Relaxed structures: Pb5STe4

In Pb5STe4, every Pb atom was replaced by Ge, Cd or Sn. Each began in the structure of Pb5STe4, and the atoms and the lattice relaxed within its symmetry.

Cd5STe4 (I4/mmm), unstable to distortion according to a learned potential, relaxed in PBE (VASP):
{"group": "I4/mmm", "cell": {"a": 4.24, "c": 30.636}, "sites": [["Cd", "2a", 0, 0, 0], ["Cd", "4e", 0, 0, 0.2045], ["Cd", "4e", 0, 0, 0.4128], ["S", "2b", 0, 0, 0.5], ["Te", "4e", 0, 0, 0.0957], ["Te", "4e", 0, 0, 0.3039]]}

Sn5STe4 (I4/mmm), held on the lattice of Pb5STe4, relaxed in PBE (VASP):
{"group": "I4/mmm", "cell": {"a": 4.583, "c": 32.254}, "sites": [["S", "2b", 0, 0, 0.5], ["Sn", "2a", 0, 0, 0], ["Sn", "4e", 0, 0, 0.2029], ["Sn", "4e", 0, 0, 0.4102], ["Te", "4e", 0, 0, 0.0981], ["Te", "4e", 0, 0, 0.3009]]}
